Relaxed structures: V3Mn

One point defect at a time was put into V3Mn: V vacancy; Mn vacancy. The perfect cell has 32 atoms. Its lattice was held, and the atoms relaxed.

V3Mn (Pm-3n), relaxed in r2SCAN (our DFT code):
{"group": "Pm-3n", "cell": {"a": 4.639}, "sites": [["Mn", "2a", 0, 0, 0], ["V", "6d", 0, 0.25, 0.5]]}

V3Mn (Pm-3n), relaxed in PBEsol (our DFT code):
{"group": "Pm-3n", "cell": {"a": 4.612}, "sites": [["Mn", "2a", 0, 0, 0], ["V", "6d", 0, 0.25, 0.5]]}

V3Mn (Pm-3n), relaxed in vdW-DF3-opt2 (Quantum ESPRESSO):
{"group": "Pm-3n", "cell": {"a": 4.63}, "sites": [["Mn", "2a", 0, 0, 0], ["V", "6d", 0, 0.25, 0.5]]}

A neutral V vacancy in V3Mn (Pm-3n), 32-atom cell, relaxed in r2SCAN (our DFT code):
{"group": "I-4m2", "cell": {"a": 9.278, "c": 9.278}, "sites": [["Mn", "8i", 0, 0.2533, 0.8668], ["Mn", "8i", 0, 0.2546, 0.3769], ["V", "2a", 0, 0, 0], ["V", "2b", 0, 0, 0.5], ["V", "2c", 0, 0.5, 0.25], ["V", "4e", 0, 0, 0.2426], ["V", "4f", 0, 0.5, 0.5403], ["V", "16j", 0.1218, 0.2562, 0.1208], ["V", "16j", 0.1292, 0.241, 0.6254]]}

A neutral V vacancy in V3Mn (Pm-3n), 32-atom cell, relaxed in PBEsol (our DFT code):
{"group": "I-4m2", "cell": {"a": 9.223, "c": 9.223}, "sites": [["Mn", "8i", 0, 0.2526, 0.8686], ["Mn", "8i", 0, 0.2546, 0.3767], ["V", "2a", 0, 0, 0], ["V", "2b", 0, 0, 0.5], ["V", "2c", 0, 0.5, 0.25], ["V", "4e", 0, 0, 0.2443], ["V", "4f", 0, 0.5, 0.5397], ["V", "16j", 0.1223, 0.2555, 0.1213], ["V", "16j", 0.1285, 0.2423, 0.6253]]}

A neutral Mn vacancy in V3Mn (Pm-3n), 32-atom cell, relaxed in r2SCAN (our DFT code):
{"group": "Im-3", "cell": {"a": 9.278}, "sites": [["Mn", "6b", 0, 0, 0.5], ["Mn", "8c", 0.25, 0.25, 0.25], ["V", "24g", 0, 0.123, 0.2561], ["V", "24g", 0, 0.3717, 0.2536]]}

A neutral Mn vacancy in V3Mn (Pm-3n), 32-atom cell, relaxed in PBEsol (our DFT code):
{"group": "Im-3", "cell": {"a": 9.223}, "sites": [["Mn", "6b", 0, 0, 0.5], ["Mn", "8c", 0.25, 0.25, 0.25], ["V", "24g", 0, 0.1236, 0.255], ["V", "24g", 0, 0.3725, 0.2526]]}

A neutral Mn vacancy in V3Mn (Pm-3n), 32-atom cell, relaxed in vdW-DF3-opt2 (Quantum ESPRESSO):
{"group": "Im-3", "cell": {"a": 9.26}, "sites": [["Mn", "6b", 0, 0, 0.5], ["Mn", "8c", 0.25, 0.25, 0.25], ["V", "24g", 0, 0.1238, 0.2546], ["V", "24g", 0, 0.3727, 0.2525]]}
